Orthorhombic HfZr2SnO8 from first principles

HfZr2SnO8 was derived from HfZr2TiO8 (C222; itself made from TiO2 by substitution) by replacing Ti by Sn.

Method
The geometry is from r2SCAN (VASP, 520 eV cutoff) under symmetry constraints. Single-point runs followed with the hybrid HSE06 (VASP). Values from PBEsol (GPAW) and the machine-learned potential MACE-MPA-0+D3(BJ) follow a separate relaxation.

Computing times, on virtual CPUs of a shared server
Method | k-points | One run
r2SCAN (VASP) | 6×6×5 | not given
r2SCAN (GPAW) | 6×6×5 | 18 min on 8 CPUs
PBEsol (GPAW) | 6×6×5 | 4.7 min on 8 CPUs
mBJ (VASP) | 6×6×5 | not given
HSE06 (VASP) | 3×3×3 | not given
MACE-MPA-0+D3(BJ) | n/a | under 1 s on 1 CPU
One run is the wall time to compute the 12-atom cell from scratch, at fixed geometry with those k-points, plus any analysis of its bands, orbitals and charges, which differs between methods.

Structure
The crystal is orthorhombic (C222). Its primitive cell in fractional coordinates:
a, b, c = 6.025, 6.025, 5.638 Å; α, β, γ = 90°, 90°, 124.19°
O 0.8021 0.1979 0.5
O 0.7961 0.7036 0.7498
O 0.1979 0.8021 0.5
O 0.2039 0.2964 0.7498
O 0.3022 0.6978 0
O 0.2964 0.2039 0.2502
O 0.6978 0.3022 0
O 0.7036 0.7961 0.2502
Sn 0 0 0.5
Zr 0 0.5 0.7506
Zr 0.5 0 0.2494
Hf 0.5 0.5 0

Hf has 6 O at 2.05 to 2.11 Å; Zr has 6 O at 2.07 to 2.17 Å; Sn has 6 O at 2.05 to 2.11 Å.

Properties
Property | r2SCAN | HSE06 | PBEsol | MACE-MPA-0+D3(BJ)
Band gap (eV) | 4.69 | 5.77 | 4.09 | n/a
Formation energy (eV/atom) | −3.296 | n/a | −3.043 | −3.137
Volume per atom (Å³) | 14.11 | n/a | 14.01 | 14.41
Bulk modulus (GPa) | n/a | n/a | n/a | 159
Harmonic-mean electron mass (m_e) | 1.028 | n/a | 0.969 | n/a

In r2SCAN the gap is nearly direct; the valence edge is mainly O p; the conduction edge is mainly Zr d and Sn s.

Stability
At 0 K, MACE-MPA-0+D3(BJ) finds no imaginary vibration at the zone centre.